Tetragonal Ti6RuRh from first principles

This crystal was derived from Zr6RuRh (I4/mmm) by replacing Zr by Ti.

How was it computed?
The geometry is from r2SCAN (our DFT code, 500 eV cutoff) under symmetry constraints. Values from the hybrid HSE06 (our DFT code) and PBEsol (our DFT code) follow a separate relaxation.

Computing times, on virtual CPUs of a shared AMD EPYC server
Method | k-points | One run
r2SCAN (our DFT code) | 8×8×8 | 47 s on 1 CPU
PBEsol (our DFT code) | 8×8×8 | 33 s on 1 CPU
MS-PBEl (VASP) | 8×8×8 | not given
r2SCAN+SOC (our DFT code) | 8×8×8 | 60 s on 2 CPUs
HSE06 (our DFT code) | 7×7×7 | 36 s on 6 CPUs
One run is the wall time to compute the 8-atom cell from scratch, at fixed geometry with those k-points, plus any analysis of its bands, orbitals and charges, which differs between methods.

HSE06 tends to make a metal's bands too wide and its moments too large, so a GGA is often nearer to measurement. The density of states is a broadened average over interpolated bands, and can be 20% or more from the value at the Fermi level itself.

Where are the atoms?
data_Ti6RuRh
_symmetry_space_group_name_H-M 'I4/mmm'
_symmetry_Int_Tables_number 139
_cell_length_a 4.324
_cell_length_b 4.324
_cell_length_c 13.479
_cell_angle_alpha 90
_cell_angle_beta 90
_cell_angle_gamma 90
loop_
_atom_site_label
_atom_site_fract_x
_atom_site_fract_y
_atom_site_fract_z
Ti1 0 0 0.2487
Ti2 0 0.5 0.1145
Ru1 0 0 0
Rh1 0 0 0.5

What is known of its stability?
At 0 K, PBEsol finds no imaginary vibration at the zone centre.

What does the calculation predict?
Formation energy (eV/atom): r2SCAN gives −0.428, HSE06 gives −0.481, PBEsol gives −0.398
Volume per atom (Å³): r2SCAN gives 15.75, HSE06 gives 15.66, PBEsol gives 15.31
Bulk modulus (GPa): r2SCAN gives 151, HSE06 gives 160, PBEsol gives 155
Density of states at E_F (states/eV per atom): r2SCAN gives 1.17, HSE06 gives 0.74, PBEsol gives 1.24
Shear modulus (GPa): r2SCAN gives 70, HSE06 gives 83, PBEsol gives 70
Debye temperature from elasticity (K): r2SCAN gives 435, HSE06 gives 474, PBEsol gives 434

It has no band gap in r2SCAN, and the states at the Fermi level are mainly Ti d. It has none in HSE06 either.